Crystal record: K2TcFCl5 (I4mm)

The starting structure is a calculated one from the Alexandria database (agm005167927).

How was it computed?
r2SCAN: meta-GGA DFT (our DFT code), gave the structure
PBEsol: plane-wave DFT (our DFT code), relaxed for itself
r2SCAN+SOC: meta-GGA DFT (our DFT code), relaxed for itself
SevenNet-0: machine-learned potential, relaxed for itself

Computing times, on virtual CPUs of a shared AMD EPYC server
Method | k-points | One run
r2SCAN (our DFT code) | 6×6×6 | 69 s on 1 CPU
r2SCAN (VASP) | 6×6×6 | not given
PBEsol (our DFT code) | 6×6×6 | 51 s on 1 CPU
TASK (VASP) | 6×6×6 | not given
r2SCAN+SOC (our DFT code) | 6×6×6 | 1.8 min on 2 CPUs
SevenNet-0 | n/a | under 1 s on 1 CPU
One run is the wall time to compute the 9-atom cell from scratch, at fixed geometry with those k-points, plus any analysis of its bands, orbitals and charges, which differs between methods.

A machine-learned potential finds that this structure, once disturbed, distorts and gains at least 12 meV per atom. The density of states is a broadened average over interpolated bands, and can be 20% or more from the value at the Fermi level itself.

Where are the atoms?
The crystal is tetragonal, I4mm (No. 107), with a = 7.071 Å, c = 8.908 Å. Its sites are F 2a (0, 0, 0.538); Cl 2a (0, 0, 0.007), 8c (0.263, 0.263, 0.248); K 4b (0, 1/2, 0.498); Tc 2a (0, 0, 0.751).

What does the calculation predict?
Method | Formation energy (eV/atom) | Volume per atom (Å³) | Density of states at E_F (states/eV per atom) | Highest phonon at Γ (cm⁻¹)
r2SCAN | −1.657 | 24.75 | 1.29 | n/a
PBEsol | −1.480 | 23.93 | 1.30 | 541
r2SCAN+SOC | −1.661 | 24.82 | 1.17 | n/a
SevenNet-0 | −1.552 | 26.72 | n/a | 485

It has no band gap in r2SCAN, and the states at the Fermi level are mainly Tc d. The hybrid HSE06 in our DFT code has no result, as its electronic state failed the program's own checks. The hybrid HSEsol in our DFT code has no result, as its electronic state failed the program's own checks.

What is known of its stability?
At 0 K, PBEsol finds it unstable, with imaginary vibration at the zone centre (down to 35i cm⁻¹).